Relaxed structures: Sn4S3Se4Te

A uniaxial stress strained Sn4S3Se4Te along [0001]. Positive strain is tensile. Indices refer to the conventional cell of the ordered crystal (P3m1). The atoms and the rest of the lattice relaxed, so that the only stress is the imposed one.

Sn4S3Se4Te (P3m1), relaxed in r2SCAN+D3(BJ) (VASP):
{"group": "P3m1", "cell": {"a": 3.791, "c": 24.795}, "sites": [["S", "1b", "1/3", "2/3", 0.4999], ["S", "1b", "1/3", "2/3", 0.7426], ["S", "1c", "2/3", "1/3", 0.1297], ["Se", "1a", 0, 0, 0.3779], ["Se", "1b", "1/3", "2/3", 0.0083], ["Se", "1b", "1/3", "2/3", 0.2501], ["Se", "1c", "2/3", "1/3", 0.621], ["Sn", "1a", 0, 0, 0.0724], ["Sn", "1a", 0, 0, 0.5575], ["Sn", "1c", "2/3", "1/3", 0.3141], ["Sn", "1c", "2/3", "1/3", 0.8001], ["Te", "1a", 0, 0, 0.8765]]}

Sn4S3Se4Te (P3m1), relaxed in rev-vdW-DF2 (VASP):
{"group": "P3m1", "cell": {"a": 3.819, "c": 24.418}, "sites": [["S", "1b", "1/3", "2/3", 0.4977], ["S", "1b", "1/3", "2/3", 0.7403], ["S", "1c", "2/3", "1/3", 0.1326], ["Se", "1a", 0, 0, 0.3793], ["Se", "1b", "1/3", "2/3", 0.0067], ["Se", "1b", "1/3", "2/3", 0.2471], ["Se", "1c", "2/3", "1/3", 0.623], ["Sn", "1a", 0, 0, 0.0733], ["Sn", "1a", 0, 0, 0.5573], ["Sn", "1c", "2/3", "1/3", 0.3134], ["Sn", "1c", "2/3", "1/3", 0.7998], ["Te", "1a", 0, 0, 0.8796]]}

Sn4S3Se4Te (P3m1), -3% uniaxial strain along [0001], relaxed in r2SCAN+D3(BJ) (VASP):
{"group": "P3m1", "cell": {"a": 3.803, "c": 24.064}, "sites": [["S", "1b", "1/3", "2/3", 0.4983], ["S", "1b", "1/3", "2/3", 0.7409], ["S", "1c", "2/3", "1/3", 0.1315], ["Se", "1a", 0, 0, 0.3793], ["Se", "1b", "1/3", "2/3", 0.0071], ["Se", "1b", "1/3", "2/3", 0.2484], ["Se", "1c", "2/3", "1/3", 0.6224], ["Sn", "1a", 0, 0, 0.0729], ["Sn", "1a", 0, 0, 0.5573], ["Sn", "1c", "2/3", "1/3", 0.3141], ["Sn", "1c", "2/3", "1/3", 0.7999], ["Te", "1a", 0, 0, 0.8779]]}

Sn4S3Se4Te (P3m1), -3% uniaxial strain along [0001], relaxed in rev-vdW-DF2 (VASP):
{"group": "P3m1", "cell": {"a": 3.834, "c": 23.684}, "sites": [["S", "1b", "1/3", "2/3", 0.4959], ["S", "1b", "1/3", "2/3", 0.7386], ["S", "1c", "2/3", "1/3", 0.1344], ["Se", "1a", 0, 0, 0.3809], ["Se", "1b", "1/3", "2/3", 0.0053], ["Se", "1b", "1/3", "2/3", 0.2454], ["Se", "1c", "2/3", "1/3", 0.6243], ["Sn", "1a", 0, 0, 0.0738], ["Sn", "1a", 0, 0, 0.5571], ["Sn", "1c", "2/3", "1/3", 0.3135], ["Sn", "1c", "2/3", "1/3", 0.7997], ["Te", "1a", 0, 0, 0.8812]]}

Sn4S3Se4Te (P3m1), -1.5% uniaxial strain along [0001], relaxed in r2SCAN+D3(BJ) (VASP):
{"group": "P3m1", "cell": {"a": 3.796, "c": 24.436}, "sites": [["S", "1b", "1/3", "2/3", 0.4991], ["S", "1b", "1/3", "2/3", 0.7419], ["S", "1c", "2/3", "1/3", 0.1306], ["Se", "1a", 0, 0, 0.3785], ["Se", "1b", "1/3", "2/3", 0.0077], ["Se", "1b", "1/3", "2/3", 0.2492], ["Se", "1c", "2/3", "1/3", 0.6217], ["Sn", "1a", 0, 0, 0.0726], ["Sn", "1a", 0, 0, 0.5574], ["Sn", "1c", "2/3", "1/3", 0.314], ["Sn", "1c", "2/3", "1/3", 0.8001], ["Te", "1a", 0, 0, 0.8773]]}

Sn4S3Se4Te (P3m1), -1.5% uniaxial strain along [0001], relaxed in rev-vdW-DF2 (VASP):
{"group": "P3m1", "cell": {"a": 3.826, "c": 24.05}, "sites": [["S", "1b", "1/3", "2/3", 0.4967], ["S", "1b", "1/3", "2/3", 0.7395], ["S", "1c", "2/3", "1/3", 0.1335], ["Se", "1a", 0, 0, 0.3801], ["Se", "1b", "1/3", "2/3", 0.006], ["Se", "1b", "1/3", "2/3", 0.2463], ["Se", "1c", "2/3", "1/3", 0.6236], ["Sn", "1a", 0, 0, 0.0736], ["Sn", "1a", 0, 0, 0.5571], ["Sn", "1c", "2/3", "1/3", 0.3135], ["Sn", "1c", "2/3", "1/3", 0.7997], ["Te", "1a", 0, 0, 0.8804]]}

Sn4S3Se4Te (P3m1), +1.5% uniaxial strain along [0001], relaxed in r2SCAN+D3(BJ) (VASP):
{"group": "P3m1", "cell": {"a": 3.787, "c": 25.181}, "sites": [["S", "1b", "1/3", "2/3", 0.5009], ["S", "1b", "1/3", "2/3", 0.7435], ["S", "1c", "2/3", "1/3", 0.1286], ["Se", "1a", 0, 0, 0.377], ["Se", "1b", "1/3", "2/3", 0.0088], ["Se", "1b", "1/3", "2/3", 0.2509], ["Se", "1c", "2/3", "1/3", 0.6204], ["Sn", "1a", 0, 0, 0.0721], ["Sn", "1a", 0, 0, 0.5577], ["Sn", "1c", "2/3", "1/3", 0.3141], ["Sn", "1c", "2/3", "1/3", 0.8002], ["Te", "1a", 0, 0, 0.8757]]}

Sn4S3Se4Te (P3m1), +1.5% uniaxial strain along [0001], relaxed in rev-vdW-DF2 (VASP):
{"group": "P3m1", "cell": {"a": 3.813, "c": 24.783}, "sites": [["S", "1b", "1/3", "2/3", 0.4985], ["S", "1b", "1/3", "2/3", 0.7412], ["S", "1c", "2/3", "1/3", 0.1315], ["Se", "1a", 0, 0, 0.3787], ["Se", "1b", "1/3", "2/3", 0.0072], ["Se", "1b", "1/3", "2/3", 0.2482], ["Se", "1c", "2/3", "1/3", 0.6223], ["Sn", "1a", 0, 0, 0.0729], ["Sn", "1a", 0, 0, 0.5574], ["Sn", "1c", "2/3", "1/3", 0.3136], ["Sn", "1c", "2/3", "1/3", 0.7998], ["Te", "1a", 0, 0, 0.8787]]}

Sn4S3Se4Te (P3m1), +3% uniaxial strain along [0001], relaxed in r2SCAN+D3(BJ) (VASP):
{"group": "P3m1", "cell": {"a": 3.784, "c": 25.553}, "sites": [["S", "1b", "1/3", "2/3", 0.5016], ["S", "1b", "1/3", "2/3", 0.7443], ["S", "1c", "2/3", "1/3", 0.1278], ["Se", "1a", 0, 0, 0.3764], ["Se", "1b", "1/3", "2/3", 0.0096], ["Se", "1b", "1/3", "2/3", 0.2519], ["Se", "1c", "2/3", "1/3", 0.6196], ["Sn", "1a", 0, 0, 0.072], ["Sn", "1a", 0, 0, 0.5576], ["Sn", "1c", "2/3", "1/3", 0.3142], ["Sn", "1c", "2/3", "1/3", 0.8002], ["Te", "1a", 0, 0, 0.8748]]}

Sn4S3Se4Te (P3m1), +3% uniaxial strain along [0001], relaxed in rev-vdW-DF2 (VASP):
{"group": "P3m1", "cell": {"a": 3.808, "c": 25.149}, "sites": [["S", "1b", "1/3", "2/3", 0.4994], ["S", "1b", "1/3", "2/3", 0.7419], ["S", "1c", "2/3", "1/3", 0.1306], ["Se", "1a", 0, 0, 0.378], ["Se", "1b", "1/3", "2/3", 0.0079], ["Se", "1b", "1/3", "2/3", 0.2491], ["Se", "1c", "2/3", "1/3", 0.6216], ["Sn", "1a", 0, 0, 0.0727], ["Sn", "1a", 0, 0, 0.5575], ["Sn", "1c", "2/3", "1/3", 0.3137], ["Sn", "1c", "2/3", "1/3", 0.7997], ["Te", "1a", 0, 0, 0.8778]]}

Sn4S3Se4Te (P3m1), +3% uniaxial strain along [0001], other dimensions held, relaxed in r2SCAN+D3(BJ) (VASP):
{"group": "P3m1", "cell": {"a": 3.791, "c": 25.553}, "sites": [["S", "1b", "1/3", "2/3", 0.5017], ["S", "1b", "1/3", "2/3", 0.7444], ["S", "1c", "2/3", "1/3", 0.1277], ["Se", "1a", 0, 0, 0.3762], ["Se", "1b", "1/3", "2/3", 0.0097], ["Se", "1b", "1/3", "2/3", 0.2519], ["Se", "1c", "2/3", "1/3", 0.6196], ["Sn", "1a", 0, 0, 0.072], ["Sn", "1a", 0, 0, 0.5577], ["Sn", "1c", "2/3", "1/3", 0.3141], ["Sn", "1c", "2/3", "1/3", 0.8003], ["Te", "1a", 0, 0, 0.8748]]}

Sn4S3Se4Te (P3m1), +3% uniaxial strain along [0001], other dimensions held, relaxed in rev-vdW-DF2 (VASP):
{"group": "P3m1", "cell": {"a": 3.819, "c": 25.149}, "sites": [["S", "1b", "1/3", "2/3", 0.4996], ["S", "1b", "1/3", "2/3", 0.742], ["S", "1c", "2/3", "1/3", 0.1303], ["Se", "1a", 0, 0, 0.378], ["Se", "1b", "1/3", "2/3", 0.008], ["Se", "1b", "1/3", "2/3", 0.2494], ["Se", "1c", "2/3", "1/3", 0.6215], ["Sn", "1a", 0, 0, 0.0726], ["Sn", "1a", 0, 0, 0.5575], ["Sn", "1c", "2/3", "1/3", 0.3138], ["Sn", "1c", "2/3", "1/3", 0.7997], ["Te", "1a", 0, 0, 0.8775]]}
